Relaxed structures: In4PAs2Sb

A uniaxial stress strained In4PAs2Sb along [010]. Positive strain is tensile. Indices refer to the conventional cell of the ordered crystal (Amm2). On the tetragonal axes of the simpler crystal in which P and Sb aren't told apart, [010] is of the type <100>. The atoms and the rest of the lattice relaxed, so that the only stress is the imposed one.

In4PAs2Sb (Amm2), -1.6% uniaxial strain along [010], relaxed in PBE:
{"group": "Amm2", "cell": {"a": 4.415, "b": 8.713, "c": 12.584}, "sites": [["As", "4e", 0.5, 0.2474, 0.3743], ["In", "2b", 0.5, 0, 0.5066], ["In", "2b", 0.5, 0, 0.9898], ["In", "4d", 0, 0.2362, 0.7523], ["P", "2a", 0, 0, 0.6251], ["Sb", "2a", 0, 0, 0.1252]]}

In4PAs2Sb (Amm2), -0.8% uniaxial strain along [010], relaxed in PBE:
{"group": "Amm2", "cell": {"a": 4.414, "b": 8.784, "c": 12.533}, "sites": [["As", "4e", 0.5, 0.2479, 0.3746], ["In", "2b", 0.5, 0, 0.5061], ["In", "2b", 0.5, 0, 0.9897], ["In", "4d", 0, 0.236, 0.752], ["P", "2a", 0, 0, 0.6252], ["Sb", "2a", 0, 0, 0.1258]]}

In4PAs2Sb (Amm2), +0.8% uniaxial strain along [010], relaxed in PBE:
{"group": "Amm2", "cell": {"a": 4.412, "b": 8.925, "c": 12.43}, "sites": [["As", "4e", 0.5, 0.2488, 0.3752], ["In", "2b", 0.5, 0, 0.5049], ["In", "2b", 0.5, 0, 0.9896], ["In", "4d", 0, 0.2355, 0.7513], ["P", "2a", 0, 0, 0.6253], ["Sb", "2a", 0, 0, 0.1272]]}

In4PAs2Sb (Amm2), +1.6% uniaxial strain along [010], relaxed in PBE:
{"group": "Amm2", "cell": {"a": 4.412, "b": 8.996, "c": 12.377}, "sites": [["As", "4e", 0.5, 0.2493, 0.3755], ["In", "2b", 0.5, 0, 0.5044], ["In", "2b", 0.5, 0, 0.9896], ["In", "4d", 0, 0.2353, 0.751], ["P", "2a", 0, 0, 0.6252], ["Sb", "2a", 0, 0, 0.1279]]}

In4PAs2Sb (Amm2), +1.6% uniaxial strain along [010], other dimensions held, relaxed in PBE:
{"group": "Amm2", "cell": {"a": 4.413, "b": 8.996, "c": 12.482}, "sites": [["As", "4e", 0.5, 0.2492, 0.3755], ["In", "2b", 0.5, 0, 0.5046], ["In", "2b", 0.5, 0, 0.9894], ["In", "4d", 0, 0.2356, 0.751], ["P", "2a", 0, 0, 0.6255], ["Sb", "2a", 0, 0, 0.1275]]}
